Relaxed structures: MgGeO3

In MgGeO3, a fraction x of the Ge atoms was replaced by Hf. Every composition used one cell of 10 atoms with 2 of these sites, and the atoms and the lattice relaxed.

MgGeO3 (R-3), relaxed in HSE06 (VASP):
{"group": "R-3", "cell": {"a": 4.936, "c": 13.741}, "sites": [["Ge", "6c", 0, 0, 0.3463], ["Mg", "6c", 0, 0, 0.1414], ["O", "18f", 0.0175, 0.6413, 0.9229]]}

MgGeO3 (R-3), relaxed in SCAN (VASP):
{"group": "R-3", "cell": {"a": 4.941, "c": 13.703}, "sites": [["Ge", "6c", 0, 0, 0.3469], ["Mg", "6c", 0, 0, 0.1419], ["O", "18f", 0.0184, 0.3756, 0.9223]]}

MgGeO3 (R-3), relaxed in TM (VASP):
{"group": "R-3", "cell": {"a": 4.964, "c": 13.736}, "sites": [["Ge", "6c", 0, 0, 0.3472], ["Mg", "6c", 0, 0, 0.142], ["O", "18f", 0.0187, 0.3754, 0.9218]]}

Mg2HfGeO6 (R3), relaxed in HSE06 (VASP):
{"group": "R3", "cell": {"a": 5.123, "c": 13.818}, "sites": [["Ge", "3a", 0, 0, 0.3498], ["Hf", "3a", 0, 0, 0.6438], ["Mg", "3a", 0, 0, 0.1423], ["Mg", "3a", 0, 0, 0.8558], ["O", "9b", 0.0408, 0.3377, 0.4141], ["O", "9b", 0.0477, 0.6748, 0.922]]}

Mg2HfGeO6 (R3), relaxed in PBEsol (Quantum ESPRESSO):
{"group": "R3", "cell": {"a": 5.145, "c": 13.822}, "sites": [["Ge", "3a", 0, 0, 0.3503], ["Hf", "3a", 0, 0, 0.6429], ["Mg", "3a", 0, 0, 0.1418], ["Mg", "3a", 0, 0, 0.8558], ["O", "9b", 0.0419, 0.3393, 0.4147], ["O", "9b", 0.0483, 0.6758, 0.9217]]}

Mg2HfGeO6 (R3), relaxed in SCAN (VASP):
{"group": "R3", "cell": {"a": 5.115, "c": 13.76}, "sites": [["Ge", "3a", 0, 0, 0.6493], ["Hf", "3a", 0, 0, 0.3577], ["Mg", "3a", 0, 0, 0.1452], ["Mg", "3a", 0, 0, 0.8576], ["O", "9b", 0.0062, 0.3739, 0.9184], ["O", "9b", 0.0085, 0.7139, 0.745]]}

MgHfO3 (R-3), relaxed in HSE06 (VASP):
{"group": "R-3", "cell": {"a": 5.289, "c": 14.083}, "sites": [["Hf", "6c", 0, 0, 0.3553], ["Mg", "6c", 0, 0, 0.1445], ["O", "18f", 0.007, 0.7038, 0.2519]]}

MgHfO3 (R-3), relaxed in PBEsol (Quantum ESPRESSO):
{"group": "R-3", "cell": {"a": 5.306, "c": 14.074}, "sites": [["Hf", "6c", 0, 0, 0.3558], ["Mg", "6c", 0, 0, 0.1442], ["O", "18f", 0.0061, 0.3023, 0.2515]]}

MgHfO3 (R-3), relaxed in SCAN (VASP):
{"group": "R-3", "cell": {"a": 5.267, "c": 14.037}, "sites": [["Hf", "6c", 0, 0, 0.3568], ["Mg", "6c", 0, 0, 0.1452], ["O", "18f", 0.0064, 0.3034, 0.2514]]}

MgHfO3 (R-3), relaxed in TM (VASP):
{"group": "R-3", "cell": {"a": 5.294, "c": 14.057}, "sites": [["Hf", "6c", 0, 0, 0.3568], ["Mg", "6c", 0, 0, 0.1449], ["O", "18f", 0.005, 0.7028, 0.2511]]}
